Crystal record: K8Sn3SiO12 (Pm)

This crystal was modelled from K2SnO3 (Pnma) by replacing 25% of the Sn by Si in an ordered pattern.

Method
PBEsol: plane-wave DFT (VASP), gave the structure
HSE06@PBE: hybrid DFT (GPAW), at the PBEsol geometry
SevenNet-0+D3(BJ): machine-learned potential, relaxed for itself

Computing times, on virtual CPUs of a shared Intel Xeon server
Method | k-points | One run
PBEsol (VASP) | 4×3×2 | not given
r2SCAN (VASP) | 4×3×2 | not given
HSE06@PBE (GPAW) | 2×2×1 | 2.4 min on 8 CPUs
SevenNet-0+D3(BJ) | n/a | under 1 s on 1 CPU
One run is the wall time to compute the 24-atom cell from scratch, at fixed geometry with those k-points, plus any analysis of its bands, orbitals and charges, which differs between methods.

A machine-learned potential finds that this structure, once disturbed, distorts and gains at least 26 meV per atom.

Structure
The crystal is monoclinic, Pm (No. 6), with a = 5.582 Å, b = 10.198 Å, c = 6.988 Å, β = 90.3°. Its sites are O 2c (0.041, 0.3799, 0.266), 2c (0.488, 0.3795, 0.246), 2c (0.501, 0.1330, 0.785), 2c (0.001, 0.1333, 0.725), 1a (0.655, 0, 0.390), 1b (0.297, 1/2, 0.564), 1b (0.802, 1/2, 0.890), 1a (0.149, 0, 0.117); K 2c (0.767, 0.1665, 0.116), 2c (0.242, 0.3455, 0.881), 2c (0.265, 0.1668, 0.393), 2c (0.738, 0.3413, 0.603); Si 1b (0.269, 1/2, 0.331); Sn 1b (0.769, 1/2, 0.167), 1a (0.236, 0, 0.850), 1a (0.736, 0, 0.660).

Stability
At 0 K, SevenNet-0+D3(BJ) finds it unstable, with imaginary vibration at the zone centre (down to 49i cm⁻¹).

Properties
Property | Method and value
Band gap (eV) | PBEsol gives 2.31, HSE06@PBE gives 3.93
Formation energy (eV/atom) | PBEsol gives −1.823, SevenNet-0+D3(BJ) gives −1.899
Volume per atom (Å³) | PBEsol gives 16.58, SevenNet-0+D3(BJ) gives 16.77
Harmonic-mean electron mass (m_e) | PBEsol gives 0.438

In PBEsol the gap is direct; the valence edge is mainly O p; the conduction edge is mainly O p, Sn s and O s.